Relaxed structures: Ge2Sb4SeTe7

In Ge2Sb4SeTe7, one Sb atom in 8 (site 3 of 4) was replaced by Cd, Sn or Bi. All runs used one cell of 28 atoms, in which the atoms and the lattice relaxed.

Cd substituting for Sb (site 3 of 4) in Ge2Sb4SeTe7 (P1), 1 in 8, relaxed in r2SCAN+rVV10:
28
Lattice="0.6329 4.1743 -7.2226 -0.6372 4.2001 7.2372 13.9108 2.0868 0.0561" pbc="T T T"
Ge 10.382 6.277 -5.127
Se 2.198 4.177 -4.604
Te 8.859 4.169 -4.047
Sb 0.363 6.251 -3.652
Te 5.785 6.246 -3.092
Te 12.395 6.267 -2.519
Cd 4.003 4.172 -2.093
Ge 10.06 4.187 -1.514
Ge 10.084 8.374 -1.503
Te 1.971 2.145 -1.067
Te 1.961 6.238 -1.055
Te 8.542 2.096 -0.44
Te 8.536 6.273 -0.424
Sb 13.841 2.079 0.058
Sb 13.864 6.274 0.09
Te 5.376 4.188 0.544
Te 5.457 8.378 0.533
Te 11.968 4.167 1.098
Te 11.971 8.379 1.104
Sb 3.671 2.123 1.633
Sb 3.662 6.255 1.638
Ge 9.752 6.269 2.107
Se 1.627 4.194 2.582
Te 8.253 4.186 3.191
Sb -0.252 6.307 3.575
Te 5.167 6.307 4.131
Te 11.752 6.279 4.709
Sb 3.443 4.198 5.133

Cd substituting for Sb (site 3 of 4) in Ge2Sb4SeTe7 (P1), 1 in 8, relaxed in rVV10:
28
Lattice="0.6373 4.2775 -7.411 -0.6425 4.3043 7.426 13.9589 2.137 0.0525" pbc="T T T"
Sb 14.583 6.407 -7.321
Ge 10.339 6.437 -5.275
Se 2.214 4.282 -4.786
Te 8.795 4.275 -4.165
Te 5.867 6.395 -3.178
Te 12.424 6.421 -2.589
Cd 4.16 4.271 -2.054
Ge 10.017 4.29 -1.569
Ge 10.031 8.581 -1.554
Te 2.019 2.217 -1.114
Te 2.005 6.377 -1.099
Te 8.466 2.152 -0.464
Te 8.469 6.426 -0.444
Sb 13.923 6.427 0.085
Te 5.54 8.584 0.542
Te 5.495 4.289 0.605
Te 12.015 4.263 1.116
Te 12.016 8.591 1.122
Sb 3.728 2.163 1.677
Sb 3.72 6.416 1.682
Ge 9.716 6.425 2.16
Se 1.638 4.299 2.638
Te 8.186 4.293 3.268
Sb -0.28 2.136 3.662
Sb -0.27 6.45 3.669
Te 5.244 6.462 4.232
Te 11.788 6.434 4.831
Sb 3.501 4.3 5.272

Sn substituting for Sb (site 3 of 4) in Ge2Sb4SeTe7 (P1), 1 in 8, relaxed in r2SCAN+rVV10:
28
Lattice="0.6456 4.1801 -7.2408 -0.6524 4.1907 7.2463 14.005 2.0818 0.0371" pbc="T T T"
Sb 0.667 4.178 -7.19
Ge 10.443 6.261 -5.147
Se 2.215 4.182 -4.681
Te 8.945 4.164 -4.054
Te 5.916 6.291 -3.143
Te 12.487 6.263 -2.537
Sn 4.044 4.189 -2.151
Ge 10.124 4.163 -1.505
Ge 10.128 8.365 -1.504
Te 1.947 2.09 -1.04
Te 1.944 6.279 -1.04
Te 8.587 2.077 -0.436
Te 8.611 6.263 -0.43
Sb 13.926 6.267 0.085
Te 5.435 4.189 0.517
Te 5.447 8.375 0.512
Te 12.048 4.168 1.083
Te 12.045 8.365 1.091
Sb 3.657 2.121 1.598
Sb 3.653 6.257 1.6
Ge 9.84 6.267 2.104
Se 1.633 4.188 2.582
Te 8.311 4.179 3.191
Sb 13.68 4.176 3.6
Sb -0.325 6.278 3.565
Te 5.265 6.279 4.101
Te 11.844 6.27 4.712
Sb 3.46 4.192 5.115

Sn substituting for Sb (site 3 of 4) in Ge2Sb4SeTe7 (P1), 1 in 8, relaxed in rVV10:
28
Lattice="0.6622 4.282 -7.4203 -0.6673 4.2984 7.4293 14.0656 2.1369 0.0138" pbc="T T T"
Sb 0.688 4.279 -7.363
Ge 10.428 6.422 -5.296
Se 2.251 4.285 -4.806
Te 8.893 4.274 -4.181
Te 6.017 6.449 -3.224
Te 12.54 6.422 -2.62
Sn 4.118 4.291 -2.203
Ge 10.096 4.275 -1.57
Ge 10.106 8.578 -1.565
Te 1.973 2.135 -1.06
Te 1.971 6.442 -1.059
Te 8.534 2.136 -0.471
Te 8.551 6.425 -0.463
Sb 14.005 6.426 0.068
Te 5.549 4.293 0.526
Te 5.56 8.581 0.523
Te 12.096 4.28 1.093
Te 12.095 8.574 1.103
Sb 3.749 2.173 1.634
Sb 3.745 6.411 1.638
Ge 9.803 6.431 2.136
Se 1.656 4.293 2.644
Te 8.253 4.288 3.248
Sb -0.323 2.148 3.658
Sb -0.322 6.435 3.663
Te 5.35 6.432 4.201
Te 11.874 6.432 4.808
Sb 3.528 4.297 5.243

Bi substituting for Sb (site 3 of 4) in Ge2Sb4SeTe7 (P1), 1 in 8, relaxed in r2SCAN+rVV10:
28
Lattice="0.6475 4.2237 -7.2742 -0.6464 4.223 7.2739 14.0062 2.1134 0.0394" pbc="T T T"
Ge 10.494 6.331 -5.171
Se 2.239 4.224 -4.684
Te 8.979 4.227 -4.073
Te 5.911 6.378 -3.174
Te 12.535 6.338 -2.55
Bi 3.995 4.223 -2.155
Ge 10.151 4.221 -1.519
Ge 10.164 8.448 -1.515
Te 1.94 2.086 -1.034
Te 1.941 6.363 -1.036
Te 8.642 2.112 -0.439
Te 8.639 6.335 -0.443
Sb 13.836 2.114 0.058
Sb 13.964 6.338 0.074
Te 5.423 8.446 0.512
Te 5.424 4.223 0.551
Te 12.063 4.24 1.097
Te 12.065 8.436 1.1
Sb 3.629 2.13 1.611
Sb 3.627 6.316 1.611
Ge 9.824 6.338 2.102
Se 1.638 4.224 2.589
Te 8.362 4.221 3.203
Sb -0.293 2.104 3.582
Sb -0.289 6.344 3.582
Te 5.264 6.293 4.1
Te 11.854 6.339 4.703
Sb 3.436 4.224 5.141

Bi substituting for Sb (site 3 of 4) in Ge2Sb4SeTe7 (P1), 1 in 8, relaxed in rVV10:
28
Lattice="0.6688 4.3285 -7.458 -0.6639 4.3285 7.4584 13.9972 2.1722 0.0023" pbc="T T T"
Ge 10.413 6.492 -5.334
Se 2.285 4.331 -4.806
Te 8.859 4.337 -4.213
Te 6.002 6.528 -3.255
Te 12.52 6.503 -2.65
Bi 4.068 4.328 -2.209
Ge 10.055 4.331 -1.597
Ge 10.077 8.661 -1.591
Te 1.974 2.141 -1.061
Te 1.977 6.521 -1.063
Te 8.517 2.17 -0.485
Te 8.514 6.5 -0.49
Sb 13.85 2.174 0.027
Sb 13.972 6.502 0.043
Te 5.528 4.328 0.55
Te 5.529 8.655 0.518
Te 12.049 4.354 1.092
Te 12.054 8.655 1.096
Sb 3.713 2.179 1.643
Sb 3.711 6.475 1.643
Ge 9.724 6.502 2.122
Se 1.655 4.33 2.65
Te 8.233 4.332 3.249
Sb -0.291 2.158 3.676
Sb -0.283 6.501 3.677
Te 5.335 6.456 4.203
Te 11.825 6.506 4.791
Sb 3.494 4.328 5.271
